Relaxed structures: CdHg2SSe2

Films of CdHg2SSe2 with (100) faces were cut to different thicknesses. Each has the bulk's composition, and bare surfaces. Indices refer to the conventional cell of the ordered crystal (Cmc21). The in-plane lattice was held at the bulk's, and all atoms relaxed.

The (100) surface of CdHg2SSe2 (Cmc21), 6.4 Å film, relaxed in HSE06:
12
Lattice="7.0238 0 0 0 7.4441 0 0 0 17.1909" pbc="T T F"
Se 4.413 2.266 6.33
Se 0.901 5.178 6.33
Hg 6.824 2.934 6.894
Hg 3.313 4.51 6.894
Cd 3.546 1.11 8.595
S 0.938 1.309 8.595
S 4.45 6.135 8.595
Cd 0.034 6.334 8.595
Hg 6.824 2.934 10.296
Hg 3.313 4.51 10.296
Se 4.413 2.266 10.861
Se 0.901 5.178 10.861

The (100) surface of CdHg2SSe2 (Cmc21), 6.4 Å film, relaxed in PBEsol:
12
Lattice="6.9669 0 0 0 7.3826 0 0 0 17.1909" pbc="T T F"
Se 4.373 2.241 6.34
Se 0.889 5.142 6.34
Hg 6.77 2.91 6.947
Hg 3.287 4.473 6.947
Cd 3.518 1.127 8.595
S 0.938 1.271 8.595
S 4.422 6.111 8.595
Cd 0.034 6.256 8.595
Hg 6.77 2.91 10.243
Hg 3.287 4.473 10.243
Se 4.373 2.241 10.851
Se 0.889 5.142 10.851

The (100) surface of CdHg2SSe2 (Cmc21), 6.4 Å film, relaxed in r2SCAN:
12
Lattice="7.0256 0 0 0 7.4424 0 0 0 17.1909" pbc="T T F"
Se 4.421 2.235 6.332
Se 0.908 5.207 6.332
Hg 6.814 2.975 6.912
Hg 3.301 4.468 6.912
Cd 3.546 1.087 8.595
S 0.951 1.32 8.595
S 4.463 6.123 8.595
Cd 0.033 6.355 8.595
Hg 6.814 2.975 10.279
Hg 3.301 4.468 10.279
Se 4.421 2.235 10.859
Se 0.908 5.207 10.859

The (100) surface of CdHg2SSe2 (Cmc21), 12.8 Å film, relaxed in HSE06:
24
Lattice="7.0238 0 0 0 7.4441 0 0 0 23.5833" pbc="T T F"
Se 4.35 2.346 6.288
Se 0.838 5.098 6.288
Hg 6.767 2.882 6.987
Hg 3.255 4.562 6.987
Cd 3.454 1.146 8.469
Cd 6.966 6.298 8.469
S 0.88 1.235 8.577
S 4.392 6.209 8.577
Se 4.407 2.463 10.626
Se 0.895 4.981 10.626
Hg 0.078 2.42 10.743
Hg 3.59 5.024 10.743
Hg 3.59 1.302 12.84
Hg 0.078 6.142 12.84
Se 0.895 1.259 12.957
Se 4.407 6.185 12.957
S 4.392 2.487 15.006
S 0.88 4.957 15.006
Cd 6.966 2.576 15.114
Cd 3.454 4.868 15.114
Hg 3.255 0.84 16.596
Hg 6.767 6.604 16.596
Se 0.838 1.376 17.295
Se 4.35 6.068 17.295

The (100) surface of CdHg2SSe2 (Cmc21), 12.8 Å film, relaxed in PBEsol:
24
Lattice="6.9669 0 0 0 7.3826 0 0 0 23.5833" pbc="T T F"
Se 4.312 2.328 6.329
Se 0.829 5.055 6.329
Hg 6.715 2.854 7.071
Hg 3.231 4.528 7.071
Cd 3.425 1.153 8.498
Cd 6.908 6.229 8.498
S 0.881 1.202 8.612
S 4.364 6.181 8.612
Se 4.367 2.441 10.635
Se 0.884 4.942 10.635
Hg 0.074 2.403 10.74
Hg 3.557 4.979 10.74
Hg 3.557 1.288 12.843
Hg 0.074 6.095 12.843
Se 0.884 1.25 12.948
Se 4.367 6.132 12.948
S 4.364 2.49 14.972
S 0.881 4.893 14.972
Cd 6.908 2.538 15.085
Cd 3.425 4.844 15.085
Hg 3.231 0.837 16.513
Hg 6.715 6.546 16.513
Se 0.829 1.364 17.254
Se 4.312 6.019 17.254

The (100) surface of CdHg2SSe2 (Cmc21), 12.8 Å film, relaxed in r2SCAN:
24
Lattice="7.0256 0 0 0 7.4424 0 0 0 23.5833" pbc="T T F"
Se 4.348 2.329 6.286
Se 0.836 5.113 6.286
Hg 6.757 2.906 7.013
Hg 3.245 4.536 7.013
Cd 3.451 1.141 8.471
Cd 6.964 6.302 8.471
S 0.886 1.231 8.578
S 4.399 6.211 8.578
Se 4.411 2.464 10.611
Se 0.899 4.978 10.611
Hg 0.087 2.409 10.753
Hg 3.6 5.033 10.753
Hg 3.6 1.312 12.83
Hg 0.087 6.131 12.83
Se 0.899 1.257 12.973
Se 4.411 6.185 12.973
S 4.399 2.49 15.005
S 0.886 4.952 15.005
Cd 6.964 2.581 15.112
Cd 3.451 4.862 15.112
Hg 3.245 0.815 16.57
Hg 6.757 6.627 16.57
Se 0.836 1.392 17.297
Se 4.348 6.05 17.297

The (100) surface of CdHg2SSe2 (Cmc21), 19.2 Å film, relaxed in HSE06:
36
Lattice="7.0238 0 0 0 7.4441 0 0 0 29.9756" pbc="T T F"
Se 4.327 2.339 6.264
Se 0.815 5.105 6.264
Hg 6.744 2.887 6.949
Hg 3.232 4.557 6.949
Cd 3.436 1.15 8.456
S 0.861 1.235 8.536
S 4.372 6.209 8.536
Cd 6.948 6.294 8.456
Se 4.379 2.455 10.621
Se 0.867 4.989 10.621
Hg 0.048 2.436 10.681
Hg 3.56 5.008 10.681
Se 0.881 1.246 12.887
Hg 3.567 1.301 12.868
Hg 0.055 6.143 12.868
Se 4.393 6.198 12.887
S 4.384 2.514 14.988
Cd 6.937 2.567 14.988
S 0.873 4.93 14.988
Cd 3.425 4.877 14.988
Se 0.881 1.246 17.089
Hg 3.567 1.301 17.107
Hg 0.055 6.143 17.107
Se 4.393 6.198 17.089
Hg 0.048 2.436 19.295
Hg 3.56 5.008 19.295
Se 4.379 2.455 19.354
Se 0.867 4.989 19.354
S 0.861 1.235 21.44
S 4.372 6.209 21.44
Cd 3.436 1.15 21.52
Cd 6.948 6.294 21.52
Hg 6.744 2.887 23.027
Hg 3.232 4.557 23.027
Se 4.327 2.339 23.711
Se 0.815 5.105 23.711

The (100) surface of CdHg2SSe2 (Cmc21), 19.2 Å film, relaxed in PBEsol:
36
Lattice="6.9669 0 0 0 7.3826 0 0 0 29.9756" pbc="T T F"
Se 4.293 2.32 6.334
Se 0.809 5.063 6.334
Hg 6.694 2.86 7.061
Hg 3.211 4.522 7.061
Cd 3.409 1.157 8.514
Cd 6.893 6.225 8.514
S 0.863 1.201 8.598
S 4.347 6.182 8.598
Hg 0.047 2.415 10.708
Se 4.341 2.434 10.658
Se 0.858 4.949 10.658
Hg 3.531 4.968 10.708
Se 0.868 1.238 12.909
Hg 3.534 1.29 12.894
Hg 0.051 6.092 12.894
Se 4.351 6.144 12.909
S 4.349 2.499 14.988
Cd 6.874 2.549 14.988
Cd 3.391 4.834 14.988
S 0.866 4.883 14.988
Se 0.868 1.238 17.066
Hg 3.534 1.29 17.081
Hg 0.051 6.092 17.081
Se 4.351 6.144 17.066
Hg 0.047 2.415 19.268
Se 4.341 2.434 19.318
Se 0.858 4.949 19.318
Hg 3.531 4.968 19.268
S 0.863 1.201 21.377
S 4.347 6.182 21.377
Cd 3.409 1.157 21.462
Cd 6.893 6.225 21.462
Hg 6.694 2.86 22.915
Hg 3.211 4.522 22.915
Se 4.293 2.32 23.641
Se 0.809 5.063 23.641

The (100) surface of CdHg2SSe2 (Cmc21), 19.2 Å film, relaxed in r2SCAN:
36
Lattice="7.0256 0 0 0 7.4424 0 0 0 29.9756" pbc="T T F"
Se 4.328 2.319 6.262
Se 0.815 5.123 6.262
Hg 6.736 2.914 6.97
Hg 3.223 4.528 6.97
Cd 3.435 1.144 8.46
S 0.867 1.232 8.531
S 4.38 6.211 8.531
Cd 6.948 6.298 8.46
Se 4.381 2.453 10.609
Se 0.868 4.99 10.609
Hg 0.055 2.428 10.682
Hg 3.568 5.015 10.682
Se 0.879 1.246 12.896
Hg 3.57 1.31 12.862
Hg 0.057 6.133 12.862
Se 4.392 6.197 12.896
S 4.387 2.519 14.988
Cd 6.933 2.57 14.988
S 0.875 4.924 14.988
Cd 3.42 4.873 14.988
Se 0.879 1.246 17.08
Hg 3.57 1.31 17.114
Hg 0.057 6.133 17.114
Se 4.392 6.197 17.08
Hg 0.055 2.428 19.293
Hg 3.568 5.015 19.293
Se 4.381 2.453 19.367
Se 0.868 4.99 19.367
S 0.867 1.232 21.444
S 4.38 6.211 21.444
Cd 3.435 1.144 21.516
Cd 6.948 6.298 21.516
Hg 6.736 2.914 23.006
Hg 3.223 4.528 23.006
Se 4.328 2.319 23.714
Se 0.815 5.123 23.714
